Monoclinic PbSiSnGe from first principles

This crystal was derived from PbSiGe2 (R3m; itself made from SiGe by substitution) by making a 1 + 1 superlattice of Ge and Sn (10-10) planes ({211} on the underlying cubic axes).

How was it computed?
VASP relaxed the cell in PBEsol, with PBE PAW potentials (Si, Ge_d, Sn_d, Pb_d), a 500 eV cutoff, Gaussian smearing of 0.1 eV. A copy was also relaxed with the machine-learned potential PET-OMAD-S.

Computing times, on virtual CPUs of a shared server
Method | k-points | One run
PBEsol (VASP) | 8×5×5 | 2.7 min on 4 CPUs
TPSS (VASP) | 8×5×5 | 4.4 min on 6 CPUs
PET-OMAD-S | n/a | 1.5 s on 1 CPU
One run is the wall time to compute the 8-atom cell from scratch, at fixed geometry with those k-points, plus any analysis of its bands, orbitals and charges, which differs between methods.

The density of states is a broadened average over interpolated bands, and can be 20% or more from the value at the Fermi level itself.

Where are the atoms?
The crystal is monoclinic (Pm). Its primitive cell in JSON:
{"lattice_angstrom": [[0.0, 4.2819, 0.0], [0.0124, 0.0, 7.5009], [7.2299, 0.0, 2.5122]], "species": ["Si", "Si", "Sn", "Sn", "Ge", "Ge", "Pb", "Pb"], "fractional": [[0.0, 0.5096, 0.5095], [0.5, 0.9921, 0.4906], [0.0, 0.1337, 0.6023], [0.0, 0.6151, 0.1558], [0.5, 0.6352, 0.6003], [0.5, 0.1139, 0.1557], [0.0, 0.0093, 0.002], [0.5, 0.4911, 0.9838]]}

What does the calculation predict?
Formation energy (eV/atom): PBEsol gives 0.253, PET-OMAD-S gives 0.237
Volume per atom (Å³): PBEsol gives 29.01, PET-OMAD-S gives 29.01
Density of states within 0.4 eV of E_F (states/eV per atom): PBEsol gives 0.21

It has no band gap in PBEsol.

What is known of its stability?
At 0 K, PET-OMAD-S finds a vibration that is very soft or unstable. In PBEsol it is unstable against its elements.